Relaxed structures: ZnAl2SiO6

In ZnAl2SiO6, one Si atom in 4 was replaced by Ga or Nb. All runs used one cell of 40 atoms, in which the atoms and the lattice relaxed.

Ga substituting for Si in ZnAl2SiO6 (P-3m1), 1 in 4, relaxed in PBE+D3(BJ) (VASP):
{"group": "P-3m1", "cell": {"a": 5.928, "c": 13.143}, "sites": [["Al", "2d", "1/3", "2/3", 0.7243], ["Al", "6i", 0.1668, 0.3337, 0.2795], ["Ga", "1a", 0, 0, 0], ["O", "2c", 0, 0, 0.2402], ["O", "2d", "1/3", "2/3", 0.5905], ["O", "2d", "1/3", "2/3", 0.9254], ["O", "6i", 0.0019, 0.5009, 0.2424], ["O", "6i", 0.1665, 0.333, 0.4118], ["O", "6i", 0.1803, 0.3605, 0.0648], ["Si", "3e", 0, 0.5, 0], ["Zn", "1b", 0, 0, 0.5], ["Zn", "3f", 0, 0.5, 0.5]]}

Nb substituting for Si in ZnAl2SiO6 (P-3m1), 1 in 4, spin-polarized, relaxed in PBE+D3(BJ) (VASP):
40
Lattice="2.9458 -5.1901 0.0464 3.0223 5.2342 0.0001 0.109 -0.0625 13.4724" pbc="T T T"
Nb 2.951 -5.168 0.061
Si 4.431 -2.603 0.053
Si 1.746 -2.459 0.256
O 4.282 1.129 0.728
O 3.091 3.329 0.736
O 1.661 0.97 0.889
O 3.113 -2.069 1.194
O 1.545 -2.669 3.33
O 0.089 -0.069 3.265
O 3.088 -0.043 3.312
O 1.646 2.543 3.334
Al 3.065 -1.788 3.832
Al 1.594 0.818 3.862
Al 4.555 0.842 3.905
Al 3.096 3.438 3.911
O 3.02 -1.765 5.56
O 1.544 0.83 5.574
O 4.528 0.863 5.61
O 3.064 3.463 5.613
Zn 4.497 -2.617 6.787
Zn 3.024 -0.018 6.754
Zn 6.016 0.013 6.788
Zn 4.539 2.597 6.775
O 1.528 -0.894 7.918
O 4.511 -0.862 7.915
O 2.991 -3.495 7.954
O 3.028 1.72 7.968
Al 1.495 -0.881 9.623
Al 4.473 -0.847 9.618
Al 2.955 -3.458 9.667
Al 2.985 1.747 9.696
O 4.423 -2.55 10.195
O 2.981 -0.009 10.199
O 4.484 2.64 10.217
O 5.962 0.03 10.262
O 2.718 1.65 12.34
O 3.053 -3.326 12.645
O 1.879 -0.974 12.808
O 4.382 -0.904 12.799
Si 3.063 0.27 13.276
